Trigonal In5P2Sb3 from first principles

The starting structure is that of InSb (F-43m), with 2/5 of the Sb replaced by P in one ordered arrangement.

VASP relaxed the cell in PBEsol, with PBE PAW potentials (P, In_d, Sb), a 450 eV cutoff, Gaussian smearing of 0.02 eV. A copy was also relaxed with the machine-learned potential PET-MAD-S 1.6+D3(BJ).

Computing times, on virtual CPUs of a shared server
Method | k-points | One run
PBEsol (VASP) | 7×7×7 | 2.1 min on 4 CPUs
PET-MAD-S 1.6+D3(BJ) | n/a | under 1 s on 1 CPU
One run is the wall time to compute the 10-atom cell from scratch, at fixed geometry with those k-points, plus any analysis of its bands, orbitals and charges, which differs between methods.

The formation energy's elemental references include orthorhombic P.

data_In5P2Sb3
_symmetry_space_group_name_H-M 'R3m'
_symmetry_Int_Tables_number 160
_cell_length_a 4.428
_cell_length_b 4.428
_cell_length_c 54.397
_cell_angle_alpha 90
_cell_angle_beta 90
_cell_angle_gamma 120
loop_
_atom_site_label
_atom_site_fract_x
_atom_site_fract_y
_atom_site_fract_z
P1 0 0 0.4536
P2 0 0 0.8471
In1 0 0 0.0025
In2 0 0 0.4069
In3 0 0 0.8
In4 0 0 0.1932
In5 0 0 0.598
Sb1 0 0 0.0539
Sb2 0 0 0.2453
Sb3 0 0 0.6496

Property | PBEsol | PET-MAD-S 1.6+D3(BJ)
Formation energy (eV/atom) | −0.073 | −0.214
Volume per atom (Å³) | 30.79 | 30.56
Bulk modulus (GPa) | n/a | 51

It has no band gap in PBEsol.

At 0 K, PET-MAD-S 1.6+D3(BJ) finds no imaginary vibration in a supercell of 40 atoms.